Relaxed structures: MgHF

The H and F atoms of MgHF were arranged in different patterns on the sites that they share. All patterns used one cell of 12 atoms with 8 of these sites, and the atoms and the lattice relaxed.

MgHF (Pmn21), relaxed in HSE06 (VASP):
{"group": "Pmn2_1", "cell": {"a": 3.025, "b": 4.585, "c": 4.577}, "sites": [["F", "2a", 0, 0.5535, 0.3025], ["H", "2a", 0, 0.9489, 0.6918], ["Mg", "2a", 0, 0.2431, 0.9997]]}

MgHF (Pmn21), relaxed in PBEsol (VASP):
{"group": "Pmn2_1", "cell": {"a": 3.032, "b": 4.569, "c": 4.571}, "sites": [["F", "2a", 0, 0.5528, 0.697], ["H", "2a", 0, 0.9494, 0.3086], ["Mg", "2a", 0, 0.2424, 0.0004]]}

MgHF (I41md), relaxed in HSE06 (VASP):
{"group": "I4_1md", "cell": {"a": 6.488, "c": 6.052}, "sites": [["F", "8b", 0, 0.3035, 0.6288], ["H", "8b", 0, 0.3045, 0.129], ["Mg", "4a", 0, 0, 0.1256], ["Mg", "4a", 0, 0, 0.6327]]}

MgHF (I41md), relaxed in PBEsol (VASP):
{"group": "I4_1md", "cell": {"a": 6.474, "c": 6.068}, "sites": [["F", "8b", 0, 0.3035, 0.629], ["H", "8b", 0, 0.304, 0.1288], ["Mg", "4a", 0, 0, 0.1256], ["Mg", "4a", 0, 0, 0.6327]]}

MgHF (I41md), relaxed in r2SCAN (VASP):
{"group": "I4_1md", "cell": {"a": 6.455, "c": 6.036}, "sites": [["F", "8b", 0, 0.3034, 0.6288], ["H", "8b", 0, 0.3043, 0.129], ["Mg", "4a", 0, 0, 0.1256], ["Mg", "4a", 0, 0, 0.6328]]}

MgHF (Cmmm), relaxed in HSE06 (VASP):
{"group": "Cmmm", "cell": {"a": 6.364, "b": 6.581, "c": 3.026}, "sites": [["F", "4j", 0, 0.3027, 0.5], ["H", "4g", 0.1953, 0, 0], ["Mg", "2b", 0, 0.5, 0], ["Mg", "2d", 0, 0, 0.5]]}

MgHF (Cmmm), relaxed in PBEsol (VASP):
{"group": "Cmmm", "cell": {"a": 6.343, "b": 6.572, "c": 3.033}, "sites": [["F", "4j", 0, 0.3025, 0.5], ["H", "4g", 0.1954, 0, 0], ["Mg", "2b", 0, 0.5, 0], ["Mg", "2d", 0, 0, 0.5]]}

MgHF (Cmmm), relaxed in r2SCAN (VASP):
{"group": "Cmmm", "cell": {"a": 6.323, "b": 6.551, "c": 3.017}, "sites": [["F", "4j", 0, 0.3025, 0.5], ["H", "4g", 0.1954, 0, 0], ["Mg", "2b", 0, 0.5, 0], ["Mg", "2d", 0, 0, 0.5]]}

MgHF (Ima2), relaxed in HSE06 (VASP):
{"group": "Ima2", "cell": {"a": 6.065, "b": 6.478, "c": 6.465}, "sites": [["F", "4a", 0, 0, 0.5751], ["F", "4b", 0.25, 0.6985, 0.3789], ["H", "4a", 0, 0, 0.1824], ["H", "4b", 0.25, 0.1943, 0.881], ["Mg", "4a", 0, 0, 0.8818], ["Mg", "4b", 0.25, 0.0051, 0.3748]]}

MgHF (Ima2), relaxed in PBEsol (VASP):
{"group": "Ima2", "cell": {"a": 6.082, "b": 6.463, "c": 6.449}, "sites": [["F", "4a", 0, 0, 0.5751], ["F", "4b", 0.25, 0.6987, 0.3788], ["H", "4a", 0, 0, 0.1824], ["H", "4b", 0.25, 0.1941, 0.881], ["Mg", "4a", 0, 0, 0.8822], ["Mg", "4b", 0.25, 0.0056, 0.3746]]}

MgHF (Ima2), relaxed in r2SCAN (VASP):
{"group": "Ima2", "cell": {"a": 6.044, "b": 6.443, "c": 6.431}, "sites": [["F", "4a", 0, 0, 0.5754], ["F", "4b", 0.25, 0.699, 0.3788], ["H", "4a", 0, 0, 0.1822], ["H", "4b", 0.25, 0.1942, 0.8807], ["Mg", "4a", 0, 0, 0.8823], ["Mg", "4b", 0.25, 0.0058, 0.3746]]}
